Relaxed structures: FeSeO

Biaxial strain was applied to FeSeO in the (100) plane. Positive strain is tensile. Indices refer to the conventional cell of the ordered crystal (P21/c). The atoms and the rest of the lattice relaxed, so that the only stress is the imposed one.

FeSeO (P21/c), -2.4% biaxial strain in the (100) plane, relaxed in HSE06 (VASP):
{"group": "P2_1/c", "cell": {"a": 5.378, "b": 5.111, "c": 5.222, "beta": 103.02}, "sites": [["Fe", "4e", 0.2237, 0.0195, 0.2334], ["O", "4e", 0.1451, 0.1033, 0.8396], ["Se", "4e", 0.3301, 0.6039, 0.1626]]}

FeSeO (P21/c), -2.4% biaxial strain in the (100) plane, relaxed in PBEsol (VASP):
{"group": "P2_1/c", "cell": {"a": 5.344, "b": 5.03, "c": 5.175, "beta": 104.27}, "sites": [["Fe", "4e", 0.2229, 0.0199, 0.2336], ["O", "4e", 0.1353, 0.1135, 0.8447], ["Se", "4e", 0.341, 0.6146, 0.1538]]}

FeSeO (P21/c), -2.4% biaxial strain in the (100) plane, relaxed in r2SCAN (VASP):
{"group": "P2_1/c", "cell": {"a": 5.364, "b": 5.083, "c": 5.214, "beta": 103.83}, "sites": [["Fe", "4e", 0.2253, 0.0168, 0.2347], ["O", "4e", 0.141, 0.1092, 0.8421], ["Se", "4e", 0.3349, 0.609, 0.1575]]}

FeSeO (P21/c), -1.2% biaxial strain in the (100) plane, relaxed in HSE06 (VASP):
{"group": "P2_1/c", "cell": {"a": 5.356, "b": 5.174, "c": 5.286, "beta": 103.3}, "sites": [["Fe", "4e", 0.224, 0.0178, 0.2335], ["O", "4e", 0.1475, 0.1028, 0.8401], ["Se", "4e", 0.3288, 0.6039, 0.1618]]}

FeSeO (P21/c), -1.2% biaxial strain in the (100) plane, relaxed in PBEsol (VASP):
{"group": "P2_1/c", "cell": {"a": 5.315, "b": 5.091, "c": 5.238, "beta": 104.65}, "sites": [["Fe", "4e", 0.2228, 0.0186, 0.2338], ["O", "4e", 0.1377, 0.1134, 0.846], ["Se", "4e", 0.3401, 0.6155, 0.1526]]}

FeSeO (P21/c), -1.2% biaxial strain in the (100) plane, relaxed in r2SCAN (VASP):
{"group": "P2_1/c", "cell": {"a": 5.336, "b": 5.145, "c": 5.279, "beta": 104.06}, "sites": [["Fe", "4e", 0.2256, 0.0155, 0.2353], ["O", "4e", 0.1433, 0.108, 0.8428], ["Se", "4e", 0.3337, 0.6097, 0.1563]]}

FeSeO (P21/c), +1.2% biaxial strain in the (100) plane, relaxed in HSE06 (VASP):
{"group": "P2_1/c", "cell": {"a": 5.315, "b": 5.3, "c": 5.414, "beta": 103.8}, "sites": [["Fe", "4e", 0.2236, 0.0155, 0.2342], ["O", "4e", 0.1514, 0.1001, 0.8415], ["Se", "4e", 0.3265, 0.6033, 0.161]]}

FeSeO (P21/c), +1.2% biaxial strain in the (100) plane, relaxed in PBEsol (VASP):
{"group": "P2_1/c", "cell": {"a": 5.267, "b": 5.215, "c": 5.365, "beta": 105.43}, "sites": [["Fe", "4e", 0.2226, 0.0157, 0.2338], ["O", "4e", 0.1412, 0.1117, 0.8484], ["Se", "4e", 0.3383, 0.6168, 0.1505]]}

FeSeO (P21/c), +1.2% biaxial strain in the (100) plane, relaxed in r2SCAN (VASP):
{"group": "P2_1/c", "cell": {"a": 5.29, "b": 5.27, "c": 5.407, "beta": 104.63}, "sites": [["Fe", "4e", 0.2258, 0.0121, 0.2357], ["O", "4e", 0.147, 0.1056, 0.844], ["Se", "4e", 0.3319, 0.6096, 0.1553]]}

FeSeO (P21/c), +2.4% biaxial strain in the (100) plane, relaxed in HSE06 (VASP):
{"group": "P2_1/c", "cell": {"a": 5.296, "b": 5.363, "c": 5.478, "beta": 104.0}, "sites": [["Fe", "4e", 0.2236, 0.0138, 0.2343], ["O", "4e", 0.1528, 0.0984, 0.8418], ["Se", "4e", 0.3256, 0.6032, 0.161]]}

FeSeO (P21/c), +2.4% biaxial strain in the (100) plane, relaxed in PBEsol (VASP):
{"group": "P2_1/c", "cell": {"a": 5.247, "b": 5.277, "c": 5.429, "beta": 105.84}, "sites": [["Fe", "4e", 0.2225, 0.0139, 0.2334], ["O", "4e", 0.1422, 0.1101, 0.8499], ["Se", "4e", 0.3376, 0.6173, 0.1495]]}

FeSeO (P21/c), +2.4% biaxial strain in the (100) plane, relaxed in r2SCAN (VASP):
{"group": "P2_1/c", "cell": {"a": 5.27, "b": 5.333, "c": 5.471, "beta": 104.89}, "sites": [["Fe", "4e", 0.226, 0.01, 0.2358], ["O", "4e", 0.1484, 0.1037, 0.8444], ["Se", "4e", 0.3311, 0.6093, 0.155]]}

FeSeO (P21/c), +2.4% biaxial strain in the (100) plane, other dimensions held, relaxed in HSE06 (VASP):
{"group": "P2_1/c", "cell": {"a": 5.342, "b": 5.363, "c": 5.478, "beta": 103.9}, "sites": [["Fe", "4e", 0.2236, 0.0137, 0.234], ["O", "4e", 0.1517, 0.0982, 0.841], ["Se", "4e", 0.3258, 0.6028, 0.1617]]}

FeSeO (P21/c), +2.4% biaxial strain in the (100) plane, other dimensions held, relaxed in PBEsol (VASP):
{"group": "P2_1/c", "cell": {"a": 5.297, "b": 5.277, "c": 5.429, "beta": 105.37}, "sites": [["Fe", "4e", 0.2225, 0.0133, 0.233], ["O", "4e", 0.14, 0.1102, 0.8494], ["Se", "4e", 0.3385, 0.6163, 0.1496]]}

FeSeO (P21/c), +2.4% biaxial strain in the (100) plane, other dimensions held, relaxed in r2SCAN (VASP):
{"group": "P2_1/c", "cell": {"a": 5.32, "b": 5.333, "c": 5.471, "beta": 104.7}, "sites": [["Fe", "4e", 0.2257, 0.0102, 0.2358], ["O", "4e", 0.1468, 0.1036, 0.844], ["Se", "4e", 0.3313, 0.6088, 0.1558]]}
